Relaxed structures: ZrZn2

In ZrZn2, every Zn atom was replaced by Mo or W. Each began in the structure of ZrZn2, and the atoms and the lattice relaxed within its symmetry.

ZrZn2 (Fd-3m), relaxed in WC (Quantum ESPRESSO):
{"group": "Fd-3m", "origin": 2, "cell": {"a": 7.275}, "sites": [["Zn", "16c", 0, 0, 0], ["Zr", "8b", 0.125, 0.125, 0.625]]}

ZrW2 (Fd-3m), relaxed in WC (Quantum ESPRESSO):
{"group": "Fd-3m", "origin": 2, "cell": {"a": 7.592}, "sites": [["W", "16c", 0, 0, 0], ["Zr", "8b", 0.125, 0.125, 0.625]]}

ZrMo2 (Fd-3m), held on the lattice of ZrZn2, relaxed in PBEsol (our DFT code):
{"group": "Fd-3m", "origin": 2, "cell": {"a": 7.279}, "sites": [["Mo", "16c", 0, 0, 0], ["Zr", "8b", 0.125, 0.125, 0.625]]}

ZrMo2 (Fd-3m), held on the lattice of ZrZn2, relaxed in WC (Quantum ESPRESSO):
{"group": "Fd-3m", "origin": 2, "cell": {"a": 7.275}, "sites": [["Mo", "16c", 0, 0, 0], ["Zr", "8b", 0.125, 0.125, 0.625]]}

ZrMo2 (Fd-3m), held on the lattice of ZrZn2, relaxed in r2SCAN (our DFT code):
{"group": "Fd-3m", "origin": 2, "cell": {"a": 7.339}, "sites": [["Mo", "16c", 0, 0, 0], ["Zr", "8b", 0.125, 0.125, 0.625]]}

ZrMo2 (Fd-3m), held on the lattice of ZrZn2, relaxed in PBE (SIESTA):
{"group": "Fd-3m", "origin": 2, "cell": {"a": 7.359}, "sites": [["Mo", "16c", 0, 0, 0], ["Zr", "8b", 0.125, 0.125, 0.625]]}
